Relaxed structures: GaTeCl

In a sheet of GaTeCl, one Ga atom in 12 was replaced by Si or Sn. All runs used one cell of 36 atoms, in which the atoms and the in-plane lattice relaxed.

A sheet of GaTeCl, relaxed in r2SCAN:
36
Lattice="5.8886 12.3445 0 -11.7771 0 0 0 0 18.0653" pbc="T T F"
Cl -7.38 2.057 6.407
Cl -1.491 2.057 6.407
Cl -7.38 6.172 6.407
Cl -1.491 6.172 6.407
Cl -1.491 10.287 6.407
Cl 4.397 10.287 6.407
Te -10.364 0 7.687
Te -4.475 0 7.687
Te -4.475 4.115 7.687
Te 1.414 4.115 7.687
Te -4.475 8.23 7.687
Te 1.414 8.23 7.687
Ga -8.741 2.057 8.103
Ga -2.852 2.057 8.103
Ga -8.741 6.172 8.103
Ga -2.852 6.172 8.103
Ga -2.852 10.287 8.103
Ga 3.036 10.287 8.103
Ga -11.685 0 9.962
Ga -5.797 0 9.962
Ga -5.797 4.115 9.962
Ga 0.092 4.115 9.962
Ga -5.797 8.23 9.962
Ga 0.092 8.23 9.962
Te -7.419 2.057 10.379
Te -1.531 2.057 10.379
Te -7.419 6.172 10.379
Te -1.531 6.172 10.379
Te -1.531 10.287 10.379
Te 4.358 10.287 10.379
Cl -10.324 0 11.658
Cl -4.436 0 11.658
Cl -4.436 4.115 11.658
Cl 1.453 4.115 11.658
Cl -4.436 8.23 11.658
Cl 1.453 8.23 11.658

A sheet of GaTeCl, relaxed in LDA:
36
Lattice="5.6585 12.1197 0 -11.317 0 0 0 0 18.0653" pbc="T T F"
Cl -6.988 2.02 6.525
Cl -1.33 2.02 6.525
Cl -6.988 6.06 6.525
Cl -1.33 6.06 6.525
Cl -1.33 10.1 6.525
Cl 4.329 10.1 6.525
Te -10.023 0 7.64
Te -4.365 0 7.64
Te -4.365 4.04 7.64
Te 1.294 4.04 7.64
Te -4.365 8.08 7.64
Te 1.294 8.08 7.64
Ga -8.438 2.02 8.142
Ga -2.78 2.02 8.142
Ga -8.438 6.06 8.142
Ga -2.78 6.06 8.142
Ga -2.78 10.1 8.142
Ga 2.879 10.1 8.142
Ga -11.268 0 9.923
Ga -5.609 0 9.923
Ga -5.609 4.04 9.923
Ga 0.049 4.04 9.923
Ga -5.609 8.08 9.923
Ga 0.049 8.08 9.923
Te -7.194 2.02 10.426
Te -1.535 2.02 10.426
Te -7.194 6.06 10.426
Te -1.535 6.06 10.426
Te -1.535 10.1 10.426
Te 4.123 10.1 10.426
Cl -9.817 0 11.54
Cl -4.159 0 11.54
Cl -4.159 4.04 11.54
Cl 1.5 4.04 11.54
Cl -4.159 8.08 11.54
Cl 1.5 8.08 11.54

Si substituting for Ga in a sheet of GaTeCl, 1 in 12, spin-polarized, relaxed in r2SCAN:
36
Lattice="5.9339 12.3467 0 -11.8678 0 0 0 0 18.0653" pbc="T T F"
Cl -1.524 2.058 6.38
Cl -7.447 6.146 6.374
Cl -1.536 6.174 6.371
Cl -1.513 10.316 6.374
Cl 4.398 10.289 6.371
Cl -7.643 2.058 6.851
Te 1.37 4.163 7.609
Te -4.564 12.299 7.609
Te -4.5 0.005 7.715
Te -4.5 4.111 7.715
Te -4.493 8.24 7.655
Te 1.441 8.222 7.655
Ga -2.866 2.058 8.093
Ga -8.802 6.156 8.076
Ga -2.879 6.183 8.081
Ga -2.868 10.306 8.076
Ga 3.054 10.279 8.081
Si -9.028 2.058 8.417
Ga 0.065 4.146 9.895
Ga -5.837 8.225 9.92
Ga 0.097 8.237 9.92
Ga -5.869 12.316 9.895
Ga -5.77 4.122 10.024
Ga 0.164 12.34 10.024
Te -1.519 2.058 10.344
Te -7.455 6.163 10.343
Te -1.544 6.199 10.35
Te -1.521 10.299 10.343
Te 4.39 10.264 10.35
Te -7.292 2.058 10.593
Cl -10.379 0.01 11.54
Cl 1.489 4.105 11.54
Cl -4.478 8.246 11.615
Cl 1.456 8.216 11.615
Cl -4.367 4.287 11.683
Cl 1.567 12.175 11.683

Si substituting for Ga in a sheet of GaTeCl, 1 in 12, spin-polarized, relaxed in LDA:
36
Lattice="5.6964 12.1208 0 -11.3927 0 0 0 0 18.0653" pbc="T T F"
Cl -1.358 2.02 6.501
Cl -7.038 6.038 6.497
Cl -1.37 6.059 6.482
Cl -1.341 10.123 6.497
Cl 4.326 10.102 6.482
Cl -7.253 2.02 6.957
Te 1.252 4.077 7.567
Te -4.378 8.093 7.605
Te 1.319 8.069 7.605
Te -4.444 12.085 7.567
Te -4.389 0.005 7.67
Te -4.389 4.036 7.67
Ga -2.792 2.02 8.135
Ga -8.49 6.038 8.113
Ga -2.802 6.073 8.115
Ga -2.794 10.123 8.113
Ga 2.894 10.088 8.115
Si -8.713 2.02 8.466
Ga 0.022 4.068 9.86
Ga -5.641 8.073 9.879
Ga 0.055 8.088 9.879
Ga -5.674 12.093 9.86
Ga -5.58 4.049 9.984
Ga 0.116 12.113 9.984
Te -1.526 2.02 10.397
Te -7.225 6.053 10.391
Te -1.546 6.087 10.395
Te -1.529 10.109 10.391
Te 4.151 10.074 10.395
Te -7.054 2.02 10.646
Cl -9.85 0.034 11.415
Cl 1.542 4.006 11.415
Cl -4.192 8.093 11.497
Cl 1.505 8.068 11.497
Cl -4.093 4.192 11.566
Cl 1.603 11.969 11.566

Sn substituting for Ga in a sheet of GaTeCl, 1 in 12, spin-polarized, relaxed in r2SCAN:
36
Lattice="5.9752 12.4265 0 -11.9504 0 0 0 0 18.0653" pbc="T T F"
Cl -1.58 2.071 6.348
Cl -7.526 6.23 6.386
Cl -1.59 6.233 6.374
Cl -1.55 10.339 6.386
Cl 4.385 10.336 6.374
Cl -7.466 2.071 6.754
Te 1.303 4.314 7.538
Te -4.672 12.255 7.538
Te -4.539 0.003 7.733
Te -4.539 4.14 7.733
Te -4.536 8.257 7.672
Te 1.439 8.312 7.672
Ga -2.911 2.071 8.07
Ga -8.894 6.237 8.076
Ga -2.918 6.209 8.098
Ga -2.919 10.332 8.076
Ga 3.058 10.36 8.098
Sn -9.058 2.071 8.546
Ga 0.027 4.211 9.836
Ga -5.948 12.358 9.836
Ga -5.898 8.265 9.925
Ga 0.077 8.304 9.925
Ga -5.76 4.185 10.066
Ga 0.216 12.384 10.066
Te -1.516 2.071 10.289
Te -7.515 6.189 10.339
Te -1.54 10.379 10.339
Te -1.563 6.259 10.357
Te 4.412 10.31 10.357
Te -7.122 2.071 10.839
Cl -10.445 0.041 11.44
Cl 1.505 4.101 11.44
Cl 1.436 8.245 11.622
Cl -4.539 8.324 11.622
Cl -4.349 4.464 11.703
Cl 1.626 12.104 11.703

Sn substituting for Ga in a sheet of GaTeCl, 1 in 12, spin-polarized, relaxed in LDA:
36
Lattice="5.733 12.1879 0 -11.466 0 0 0 0 18.0653" pbc="T T F"
Cl -1.397 2.031 6.48
Cl -7.11 6.092 6.508
Cl -1.42 6.141 6.476
Cl 4.313 10.11 6.476
Cl -1.377 10.159 6.508
Cl -7.078 2.031 6.912
Te 1.182 4.212 7.507
Te -4.551 12.039 7.507
Te -4.415 8.101 7.613
Te 1.318 8.149 7.613
Te -4.426 4.066 7.682
Te 1.307 12.185 7.682
Ga -2.838 2.031 8.108
Ga -8.578 6.105 8.107
Ga -2.831 6.094 8.128
Ga -2.845 10.146 8.107
Ga 2.902 10.156 8.128
Sn -8.757 2.031 8.641
Ga -0.024 4.124 9.809
Ga -5.757 12.126 9.809
Ga -5.689 8.099 9.876
Ga 0.044 8.151 9.876
Ga -5.567 4.107 10.019
Ga 0.166 12.144 10.019
Te -1.538 2.031 10.348
Te -7.283 6.072 10.382
Te -1.557 6.151 10.401
Te 4.176 10.1 10.401
Te -1.55 10.179 10.382
Te -6.86 2.031 10.882
Cl -9.917 0.087 11.318
Cl 1.549 3.976 11.318
Cl -4.234 8.142 11.49
Cl 1.499 8.108 11.49
Cl -4.076 4.354 11.586
Cl 1.657 11.896 11.586
